Relaxed structures: Sc2SSe2

In Sc2SSe2, every Sc atom was replaced by Y, La or Lu. Each began in the structure of Sc2SSe2, and the atoms and the lattice relaxed within its symmetry.

Sc2SSe2 (Immm), relaxed in LDA (GPAW):
{"group": "Immm", "cell": {"a": 3.646, "b": 5.286, "c": 11.13}, "sites": [["S", "2b", 0, 0.5, 0.5], ["Sc", "4i", 0, 0, 0.159], ["Se", "4j", 0, 0.5, 0.1702]]}

Y2SSe2 (Immm), relaxed in LDA (GPAW):
{"group": "Immm", "cell": {"a": 3.896, "b": 5.565, "c": 11.959}, "sites": [["S", "2b", 0, 0.5, 0.5], ["Se", "4j", 0, 0.5, 0.1754], ["Y", "4i", 0, 0, 0.1573]]}

Lu2SSe2 (Immm), relaxed in LDA (GPAW):
{"group": "Immm", "cell": {"a": 3.797, "b": 5.461, "c": 11.619}, "sites": [["Lu", "4i", 0, 0, 0.1582], ["S", "2b", 0, 0.5, 0.5], ["Se", "4j", 0, 0.5, 0.1723]]}

Y2SSe2 (Immm), held on the lattice of Sc2SSe2, relaxed in LDA (GPAW):
{"group": "Immm", "cell": {"a": 3.646, "b": 5.286, "c": 11.13}, "sites": [["S", "2b", 0, 0.5, 0.5], ["Se", "4j", 0, 0.5, 0.1522], ["Y", "4i", 0, 0, 0.1646]]}
